Relaxed structures: CaPtPdGe2

In CaPtPdGe2, a fraction x of the Pd atoms was replaced by Ni. Every composition used one cell of 15 atoms with 3 of these sites, and the atoms and the lattice relaxed.

CaPtPdGe2 (I-4m2), relaxed in PBEsol:
{"group": "I-4m2", "cell": {"a": 4.284, "c": 10.083}, "sites": [["Ca", "2a", 0, 0, 0], ["Ge", "4e", 0, 0, 0.3757], ["Pd", "2d", 0, 0.5, 0.75], ["Pt", "2c", 0, 0.5, 0.25]]}

Ca3Pt3NiPd2Ge6 (F222), unstable to distortion according to a learned potential, relaxed in r2SCAN:
{"group": "F222", "cell": {"a": 6.052, "b": 10.096, "c": 18.091}, "sites": [["Ca", "4b", 0, 0, 0.5], ["Ca", "8g", 0, 0, 0.1672], ["Ge", "8f", 0, 0.1241, 0], ["Ge", "16k", 0.0164, 0.1265, 0.671], ["Ni", "4d", 0.25, 0.25, 0.75], ["Pd", "8h", 0.25, 0.25, 0.0883], ["Pt", "4c", 0.25, 0.25, 0.25], ["Pt", "8h", 0.25, 0.25, 0.5808]]}

Ca3Pt3Ni2PdGe6 (F222), relaxed in r2SCAN:
{"group": "F222", "cell": {"a": 5.965, "b": 10.116, "c": 17.93}, "sites": [["Ca", "4a", 0, 0, 0], ["Ca", "8g", 0, 0, 0.3337], ["Ge", "8f", 0, 0.1264, 0.5], ["Ge", "16k", 0.0186, 0.1257, 0.8389], ["Ni", "8h", 0.25, 0.25, 0.5761], ["Pd", "4c", 0.25, 0.25, 0.25], ["Pt", "4d", 0.25, 0.25, 0.75], ["Pt", "8h", 0.25, 0.25, 0.0854]]}

CaPtNiGe2 (F222), relaxed in PBEsol:
{"group": "F222", "cell": {"a": 5.822, "b": 5.857, "c": 10.184}, "sites": [["Ca", "4a", 0, 0, 0], ["Ge", "8g", 0, 0, 0.3757], ["Ni", "4c", 0.25, 0.25, 0.25], ["Pt", "4d", 0.25, 0.25, 0.75]]}

CaPtNiGe2 (F222), relaxed in r2SCAN:
{"group": "F222", "cell": {"a": 5.878, "b": 5.887, "c": 10.205}, "sites": [["Ca", "4a", 0, 0, 0], ["Ge", "8g", 0, 0, 0.3747], ["Ni", "4c", 0.25, 0.25, 0.25], ["Pt", "4d", 0.25, 0.25, 0.75]]}
